Relaxed structures from a DFT study of interstitial Cr in BP (F-43m); neutral

They can include metastable forms, forms that only their symmetry keeps from distorting, and reference structures, such as a clean host or a free molecule. Many lattices were held, and may come from another functional.

A supercell with the defect (32 B, 1 Cr and 32 P atoms), relaxed in r2SCAN:
65
Lattice="0 9.0641 0 -9.0641 0 0 0 0 9.0641" pbc="T T T"
B -6.758 2.306 0.039
B -2.282 2.28 0.013
B -0.014 4.549 0.013
B -6.784 6.782 0.013
B -0.04 9.024 0.039
B -4.516 9.05 0.013
P -3.399 1.133 1.142
P -5.652 3.412 1.145
P -1.135 3.402 1.134
P -7.931 5.665 1.142
P -3.399 5.665 1.132
P -5.663 7.929 1.134
P -1.146 7.918 1.145
P -7.931 1.133 1.22
B -2.27 0.004 2.269
B -4.528 2.262 2.269
B -0.014 2.28 2.281
B -6.802 4.536 2.269
B -2.266 4.532 2.265
B -9.06 6.794 2.269
B -4.532 6.798 2.265
B -6.784 9.05 2.282
P -5.655 1.133 3.398
P -1.143 1.133 3.398
P -7.931 3.409 3.398
P -3.399 3.399 3.398
P -5.666 5.665 3.398
P -1.133 5.665 3.398
P -7.931 7.921 3.398
P -3.399 7.932 3.398
B -4.528 0.004 4.527
B -6.784 2.28 4.515
B -2.27 2.262 4.527
B -9.06 4.536 4.527
B -4.532 4.532 4.531
B -6.802 6.794 4.527
B -2.266 6.798 4.531
B -0.014 9.05 4.515
P -7.931 1.133 5.577
P -3.399 1.133 5.654
P -5.663 3.402 5.662
P -1.146 3.412 5.651
P -7.931 5.665 5.654
P -3.399 5.665 5.665
P -5.652 7.918 5.651
P -1.135 7.929 5.662
B -4.516 2.28 6.783
B -0.04 2.306 6.757
B -6.784 4.549 6.783
B -2.27 4.536 6.801
B -4.528 6.794 6.801
B -0.014 6.782 6.783
B -6.758 9.024 6.757
B -2.282 9.05 6.783
Cr -7.931 1.133 7.93
P -5.578 1.133 7.93
P -1.22 1.133 7.93
P -3.399 3.409 7.93
P -7.931 3.487 7.93
P -5.655 5.665 7.93
P -1.143 5.665 7.93
P -7.931 7.844 7.93
P -3.399 7.921 7.93
B -4.528 4.536 9.059
B -2.27 6.794 9.059

A supercell with the defect (108 B, 1 Cr and 108 P atoms), relaxed in r2SCAN:
217
Lattice="0 13.5962 0 -13.5962 0 0 0 0 13.5962" pbc="T T T"
B -4.532 0.001 -0.001
B -11.289 2.307 0.042
B -6.797 2.266 0
B -2.286 2.284 0.017
B -4.537 4.538 0
B -0.018 4.552 0.018
B -11.33 6.799 0
B -6.796 6.801 -0.001
B -2.271 6.804 0.001
B -9.058 9.059 0
B -4.534 9.063 -0.001
B 0.001 9.064 -0.001
B -11.312 11.31 0.017
B -6.792 11.325 0.001
B -9.044 13.578 0.018
B -0.038 13.558 0.038
P -7.923 1.13 1.142
P -3.408 1.136 1.141
P -10.182 3.415 1.148
P -5.667 3.4 1.134
P -1.138 3.403 1.138
P -12.466 5.674 1.142
P -7.927 5.669 1.134
P -3.401 5.667 1.134
P -10.196 7.929 1.134
P -5.665 7.931 1.134
P -1.134 7.933 1.134
P -12.46 10.189 1.141
P -7.929 10.195 1.134
P -3.402 10.194 1.133
P -1.147 12.449 1.147
P -10.193 12.458 1.138
P -5.664 12.462 1.134
P -12.461 1.135 1.225
B -6.792 -0.001 2.271
B -2.273 0.005 2.273
B -9.056 2.263 2.273
B -4.537 2.267 2.271
B -0.017 2.284 2.286
B -11.333 4.54 2.273
B -6.798 4.533 2.266
B -2.269 4.535 2.269
B -9.063 6.798 2.266
B -4.532 6.799 2.266
B -0.001 6.804 2.271
B -11.329 9.059 2.271
B -6.797 9.064 2.266
B -2.266 9.065 2.266
B -13.591 11.323 2.273
B -9.061 11.328 2.269
B -4.532 11.33 2.266
B -11.312 13.58 2.286
P -10.189 1.13 3.408
P -5.665 1.133 3.404
P -1.141 1.136 3.408
P -12.466 3.408 3.408
P -7.928 3.4 3.403
P -3.401 3.4 3.401
P -10.197 5.668 3.403
P -5.665 5.666 3.4
P -1.134 5.667 3.401
P -12.463 7.931 3.404
P -7.931 7.931 3.4
P -3.4 7.931 3.4
P -10.197 10.195 3.401
P -5.665 10.197 3.4
P -1.133 10.194 3.402
P -12.46 12.455 3.408
P -7.929 12.462 3.401
P -3.402 12.463 3.402
B -9.058 0 4.537
B -4.534 0.001 4.534
B 0.001 0.001 4.532
B -11.33 2.266 4.532
B -6.796 2.266 4.534
B -2.271 2.267 4.537
B -9.063 4.533 4.532
B -4.533 4.533 4.533
B 0 4.538 4.537
B -11.33 6.8 4.534
B -6.798 6.799 4.532
B -2.266 6.799 4.532
B -9.063 9.064 4.533
B -4.532 9.064 4.532
B 0.001 9.063 4.534
B -11.329 11.325 4.537
B -6.797 11.33 4.532
B -2.266 11.33 4.532
P -12.463 1.133 5.665
P -7.927 1.133 5.665
P -3.404 1.133 5.665
P -10.196 3.4 5.663
P -5.665 3.4 5.665
P -1.134 3.4 5.667
P -12.463 5.67 5.665
P -7.931 5.666 5.665
P -3.4 5.666 5.665
P -10.197 7.931 5.665
P -5.665 7.931 5.665
P -1.134 7.931 5.665
P -12.463 10.192 5.665
P -7.931 10.197 5.665
P -3.4 10.197 5.665
P -10.196 12.462 5.667
P -5.665 12.462 5.665
P -1.134 12.462 5.664
B -11.33 0 6.797
B -6.796 0.001 6.796
B -2.271 -0.001 6.792
B -9.059 2.267 6.792
B -4.534 2.266 6.796
B 0 2.266 6.797
B -11.329 4.538 6.792
B -6.797 4.533 6.797
B -2.266 4.533 6.798
B -9.063 6.799 6.797
B -4.532 6.799 6.798
B 0.001 6.801 6.796
B -11.33 9.062 6.796
B -6.798 9.064 6.798
B -2.266 9.064 6.797
B -9.063 11.33 6.798
B -4.532 11.33 6.797
B -0.001 11.325 6.792
P -10.19 1.135 7.923
P -5.665 1.133 7.927
P -1.142 1.13 7.923
P -12.461 3.407 7.923
P -7.929 3.399 7.929
P -3.403 3.4 7.928
P -10.197 5.667 7.929
P -5.665 5.666 7.931
P -1.134 5.669 7.927
P -12.463 7.931 7.927
P -7.931 7.931 7.931
P -3.4 7.931 7.931
P -10.197 10.194 7.928
P -5.665 10.197 7.931
P -1.134 10.195 7.929
P -12.466 12.454 7.923
P -7.927 12.462 7.927
P -3.401 12.462 7.929
B -11.314 2.282 9.045
B -0.018 13.578 9.044
B -9.056 0.004 9.056
B -4.537 0 9.058
B -6.792 2.267 9.059
B -2.273 2.263 9.056
B -13.592 4.54 9.056
B -9.062 4.534 9.062
B -4.532 4.533 9.063
B -11.329 6.804 9.059
B -6.797 6.799 9.063
B -2.266 6.798 9.063
B -9.063 9.064 9.063
B -4.533 9.064 9.063
B 0 9.059 9.058
B -11.333 11.323 9.056
B -6.798 11.33 9.063
B -2.269 11.328 9.061
P -12.467 1.13 10.107
P -7.923 1.135 10.19
P -3.408 1.13 10.189
P -10.194 3.402 10.194
P -5.663 3.4 10.196
P -1.148 3.415 10.182
P -12.461 5.673 10.19
P -7.929 5.667 10.197
P -3.403 5.668 10.197
P -10.196 7.933 10.196
P -5.665 7.931 10.197
P -1.134 7.929 10.196
P -12.466 10.189 10.189
P -7.928 10.194 10.197
P -3.401 10.195 10.197
P -10.182 12.448 10.182
P -5.667 12.462 10.196
P -1.138 12.458 10.193
B -6.797 0 11.33
B -9.045 2.282 11.314
B -4.532 2.266 11.33
B -0.042 2.307 11.289
B -6.792 4.538 11.329
B -2.273 4.54 11.333
B -11.314 4.551 11.314
B -9.059 6.804 11.329
B -4.534 6.8 11.33
B 0 6.799 11.33
B -11.33 9.064 11.33
B -6.796 9.062 11.33
B -2.271 9.059 11.329
B -9.056 11.323 11.333
B -4.537 11.325 11.329
B -0.017 11.31 11.312
B -11.289 13.554 11.289
B -2.286 13.58 11.312
Cr -12.467 1.129 12.467
P -10.107 1.13 12.467
P -5.665 1.133 12.463
P -1.225 1.135 12.461
P -7.923 3.407 12.461
P -3.408 3.408 12.466
P -12.467 3.489 12.467
P -10.19 5.673 12.461
P -5.665 5.67 12.463
P -1.142 5.674 12.466
P -12.463 7.931 12.463
P -7.927 7.931 12.463
P -3.404 7.931 12.463
P -10.189 10.189 12.466
P -5.665 10.192 12.463
P -1.141 10.189 12.46
P -12.461 12.372 12.461
P -7.923 12.454 12.466
P -3.408 12.455 12.46
B -9.056 4.54 13.592
B -2.273 11.323 13.591

A supercell with the defect (32 B, 1 Cr and 32 P atoms), relaxed in HSE06 with r2SCAN's correction to the forces for the k-mesh:
65
Lattice="0 9.0329 0 -9.0329 0 0 0 0 9.0329" pbc="T T T"
B -6.734 2.299 0.036
B -2.274 2.274 0.013
B -0.013 4.535 0.013
B -6.759 6.759 0.012
B -4.498 9.02 0.013
B -0.038 8.995 0.038
P -3.388 1.128 1.14
P -5.633 3.4 1.145
P -1.132 3.388 1.132
P -7.905 5.644 1.14
P -3.389 5.644 1.13
P -5.645 7.901 1.132
P -1.145 7.888 1.145
P -7.906 1.127 1.218
B -2.261 0.005 2.261
B -4.511 2.256 2.261
B -0.012 2.274 2.274
B -6.777 4.522 2.261
B -2.257 4.518 2.257
B -9.028 6.772 2.261
B -4.515 6.776 2.257
B -6.759 9.02 2.274
P -5.637 1.128 3.389
P -1.14 1.128 3.388
P -7.905 3.396 3.389
P -3.389 3.385 3.389
P -5.648 5.644 3.389
P -1.13 5.644 3.389
P -7.905 7.893 3.389
P -3.389 7.903 3.389
B -4.511 0.005 4.511
B -6.759 2.274 4.498
B -2.261 2.256 4.511
B -9.028 4.522 4.511
B -4.515 4.518 4.515
B -6.777 6.772 4.511
B -2.257 6.776 4.515
B -0.013 9.02 4.498
P -7.904 1.129 5.559
P -3.389 1.128 5.637
P -5.645 3.388 5.645
P -1.145 3.4 5.633
P -7.905 5.644 5.637
P -3.389 5.644 5.648
P -5.633 7.888 5.633
P -1.132 7.901 5.645
B -0.036 2.299 6.734
B -6.734 8.997 6.734
B -4.498 2.274 6.759
B -6.759 4.535 6.759
B -2.261 4.522 6.777
B -4.511 6.772 6.777
B -0.012 6.759 6.759
B -2.274 9.021 6.759
Cr -7.903 1.13 7.903
P -5.559 1.129 7.904
P -1.218 1.128 7.906
P -3.389 3.396 7.905
P -7.904 3.474 7.904
P -5.637 5.644 7.905
P -1.14 5.644 7.905
P -7.906 7.815 7.906
P -3.388 7.893 7.905
B -4.511 4.522 9.028
B -2.261 6.772 9.028

A supercell with the defect (32 B, 1 Cr and 32 P atoms), relaxed in PBEsol with r2SCAN's correction to the forces for the k-mesh:
65
Lattice="0 9.0421 0 -9.0421 0 0 0 0 9.0421" pbc="T T T"
B -6.738 2.304 0.042
B -2.274 2.277 0.014
B -0.014 4.537 0.014
B -6.765 6.768 0.014
B -4.505 9.028 0.014
B -0.038 9.004 0.038
P -3.392 1.129 1.141
P -5.637 3.405 1.145
P -1.135 3.392 1.135
P -7.913 5.65 1.141
P -3.392 5.651 1.131
P -5.65 7.907 1.135
P -1.145 7.897 1.145
P -7.91 1.132 1.217
B -2.263 0.006 2.263
B -4.516 2.259 2.263
B -0.013 2.277 2.274
B -6.783 4.527 2.263
B -2.259 4.523 2.259
B -9.036 6.779 2.263
B -4.519 6.783 2.259
B -6.765 9.029 2.274
P -5.643 1.129 3.392
P -1.141 1.129 3.392
P -7.913 3.399 3.392
P -3.392 3.39 3.392
P -5.652 5.65 3.392
P -1.131 5.651 3.392
P -7.913 7.901 3.392
P -3.392 7.911 3.392
B -4.515 0.006 4.515
B -6.767 2.276 4.505
B -2.263 2.259 4.515
B -9.036 4.528 4.515
B -4.52 4.522 4.52
B -6.783 6.779 4.515
B -2.259 6.783 4.519
B -0.014 9.028 4.505
P -7.915 1.127 5.569
P -3.392 1.129 5.643
P -1.145 3.405 5.637
P -7.913 5.65 5.643
P -5.637 7.897 5.637
P -5.651 3.391 5.651
P -3.392 5.65 5.652
P -1.135 7.907 5.65
B -0.042 2.304 6.738
B -6.738 9 6.738
B -4.505 2.276 6.767
B -6.767 4.537 6.767
B -2.263 4.527 6.783
B -4.515 6.779 6.783
B -0.013 6.768 6.765
B -2.274 9.029 6.765
Cr -7.913 1.129 7.914
P -5.569 1.127 7.915
P -1.217 1.132 7.91
P -3.392 3.399 7.913
P -7.915 3.473 7.915
P -1.141 5.65 7.913
P -5.643 5.65 7.913
P -7.91 7.825 7.91
P -3.392 7.901 7.913
B -4.515 4.527 9.036
B -2.263 6.779 9.036
